Relaxed structures: FeCo2CSn

Shear strain was applied to FeCo2CSn between [001] and [110]. The strain is the decrease of the right angle between them, in hundredths of a radian. Only the atoms relaxed in the strained cells.

FeCo2CSn (P4/mmm), spin-polarized, relaxed in PBE (GPAW):
{"group": "P4/mmm", "cell": {"a": 3.843, "c": 3.89}, "sites": [["C", "1d", 0.5, 0.5, 0.5], ["Co", "2e", 0, 0.5, 0.5], ["Fe", "1c", 0.5, 0.5, 0], ["Sn", "1a", 0, 0, 0]]}

FeCo2CSn (P4/mmm), +1.12% shear strain between [001] and [110], spin-polarized, relaxed in PBE (GPAW):
{"group": "C2/m", "cell": {"a": 5.436, "b": 5.435, "c": 3.89, "beta": 90.64}, "sites": [["C", "2d", 0, 0.5, 0.5], ["Co", "4f", 0.25, 0.25, 0.5], ["Fe", "2b", 0, 0.5, 0], ["Sn", "2a", 0, 0, 0]]}

FeCo2CSn (P4/mmm), +2.25% shear strain between [001] and [110], spin-polarized, relaxed in PBE (GPAW):
{"group": "C2/m", "cell": {"a": 5.436, "b": 5.435, "c": 3.89, "beta": 91.29}, "sites": [["C", "2d", 0, 0.5, 0.5], ["Co", "4f", 0.25, 0.25, 0.5], ["Fe", "2b", 0, 0.5, 0], ["Sn", "2a", 0, 0, 0]]}

FeCo2CSn (P4/mmm), +3.38% shear strain between [001] and [110], spin-polarized, relaxed in PBE (GPAW):
{"group": "C2/m", "cell": {"a": 5.436, "b": 5.435, "c": 3.89, "beta": 91.94}, "sites": [["C", "2d", 0, 0.5, 0.5], ["Co", "4f", 0.25, 0.25, 0.5], ["Fe", "2b", 0, 0.5, 0], ["Sn", "2a", 0, 0, 0]]}
